Computed properties of Cs4Cd4P2BiSb (P4mm)

This crystal was derived from Cs2Cd2AsBi (P4mm) by replacing As by P, then making a 1 + 1 superlattice of Bi and Sb (001) planes.

We optimised the atoms and lattice with plane-wave r2SCAN in VASP, keeping the symmetry. We then ran the hybrid HSE06 (VASP) on the result. For comparison we relaxed it with PBEsol (VASP) and the machine-learned potential PET-OMat-S.

Computing times, on virtual CPUs of a shared Intel Xeon server
Method | k-points | One run
r2SCAN (VASP) | 5×5×2 | not given
r2SCAN (GPAW) | 5×5×2 | 8.7 min on 8 CPUs
PBEsol (VASP) | 5×5×2 | not given
OFR2 (VASP) | 5×5×2 | not given
revTPSS (VASP) | 5×5×2 | not given
HSE06 (VASP) | 3×3×1 | not given
PET-OMat-S | n/a | under 1 s on 1 CPU
One run is the wall time to compute the 12-atom cell from scratch, at fixed geometry with those k-points, plus any analysis of its bands, orbitals and charges, which differs between methods.

Spin-orbit coupling is left out of the properties listed below, though the crystal holds Bi and Sb. The formation energy's elemental references include orthorhombic P.

Property | Method and value
Band gap (eV) | r2SCAN gives 0.04, HSE06 gives 0.33, PBEsol gives 0.00
Formation energy (eV/atom) | r2SCAN gives −0.434, PBEsol gives −0.334, PET-OMat-S gives −0.323
Volume per atom (Å³) | r2SCAN gives 33.88, PBEsol gives 32.35, PET-OMat-S gives 35.29
Bulk modulus (GPa) | PET-OMat-S gives 14

The r2SCAN gap is so narrow that the bands may be crossed or inverted.

At 0 K, PET-OMat-S finds no imaginary vibration in a supercell of 48 atoms.

The crystal is tetragonal (P4mm). Its primitive cell in POSCAR format:
Cs4Cd4P2BiSb
1.0
4.7882 0 0
0 4.7882 0
0 0 17.7349
P Cd Cs Sb Bi
2 4 4 1 1
Direct
0.5 0.5 0.4198
0.5 0.5 0.9234
0.5 0 0.3375
0.5 0 0.841
0 0.5 0.3375
0 0.5 0.841
0 0 0.0056
0 0 0.5003
0.5 0.5 0.1534
0.5 0.5 0.6499
0 0 0.2409
0 0 0.739